Relaxed structures: UAs

One point defect at a time was put into UAs: As vacancy; U vacancy; U interstitial. The perfect cell has 32 atoms. In each cell the atoms and the lattice relaxed.

UAs (Fm-3m), spin-polarized, relaxed in PBEsol:
{"group": "Fm-3m", "cell": {"a": 5.687}, "sites": [["As", "4b", 0, 0, 0.5], ["U", "4a", 0, 0, 0]]}

A neutral As vacancy in UAs (Fm-3m), 32-atom cell, spin-polarized, relaxed in PBEsol:
{"group": "Im-3m", "cell": {"a": 11.317}, "sites": [["As", "6b", 0, 0, 0.5], ["As", "24h", 0, 0.2502, 0.2502], ["U", "8c", 0.25, 0.25, 0.25], ["U", "12d", 0, 0.25, 0.5], ["U", "12e", 0, 0, 0.2376]]}

A neutral U vacancy in UAs (Fm-3m), 32-atom cell, spin-polarized, relaxed in PBEsol:
{"group": "Im-3m", "cell": {"a": 11.337}, "sites": [["As", "8c", 0.25, 0.25, 0.25], ["As", "12d", 0, 0.25, 0.5], ["As", "12e", 0, 0, 0.2452], ["U", "6b", 0, 0, 0.5], ["U", "24h", 0, 0.2489, 0.2489]]}

A neutral U interstitial in UAs (Fm-3m), 32-atom cell, spin-polarized, relaxed in PBEsol:
{"group": "I-43m", "cell": {"a": 11.459}, "sites": [["As", "8c", 0.1379, 0.1379, 0.8621], ["As", "24g", 0.1239, 0.1239, 0.371], ["U", "2a", 0, 0, 0], ["U", "8c", 0.1231, 0.1231, 0.1231], ["U", "24g", 0.1182, 0.374, 0.374]]}
